Crystal record: Hf2TiCu4Si4 (Immm)

This crystal was built from Hf3Cu4Si4 (Immm) by replacing 33.3% of the Hf by Ti in an ordered pattern.

The geometry is from r2SCAN (VASP, 500 eV cutoff) under symmetry constraints. Values from PBEsol (Quantum ESPRESSO) and the machine-learned potential PET-OMAD-S follow a separate relaxation.

Computing times, on virtual CPUs of a shared AMD EPYC server
Method | k-points | One run
r2SCAN (VASP) | 8×8×8 | not given
r2SCAN (GPAW) | 8×8×8 | 15 min on 8 CPUs
PBEsol (Quantum ESPRESSO) | 8×8×8 | not given
PET-OMAD-S | n/a | under 1 s on 1 CPU
One run is the wall time to compute the 11-atom cell from scratch, at fixed geometry with those k-points, plus any analysis of its bands, orbitals and charges, which differs between methods.

The density of states is a broadened average over interpolated bands, and can be 20% or more from the value at the Fermi level itself.

The crystal is orthorhombic, Immm (No. 71), with a = 3.890 Å, b = 6.255 Å, c = 12.847 Å. Its sites are Si 4h (0, 0.197, 1/2), 4i (0, 0, 0.2116); Cu 8l (0, 0.305, 0.3285); Ti 2a (0, 0, 0); Hf 4j (0, 1/2, 0.1239).

Formation energy (eV/atom): r2SCAN gives −0.497, PBEsol gives −0.543, PET-OMAD-S gives −0.544
Volume per atom (Å³): r2SCAN gives 14.21, PBEsol gives 14.03, PET-OMAD-S gives 14.06
Bulk modulus (GPa): PET-OMAD-S gives 143
Density of states within 0.4 eV of E_F (states/eV per atom): r2SCAN gives 0.41, PBEsol gives 0.43

It has no band gap in r2SCAN, and the states at the Fermi level are mainly Ti d and Hf d.

At 0 K, PET-OMAD-S finds it unstable, with imaginary vibration in a supercell of 44 atoms (down to 47i cm⁻¹). Its r2SCAN energy of mixing from Hf3Cu4Si4 and Ti3Cu4Si4 in the Immm structure is +9 meV/atom.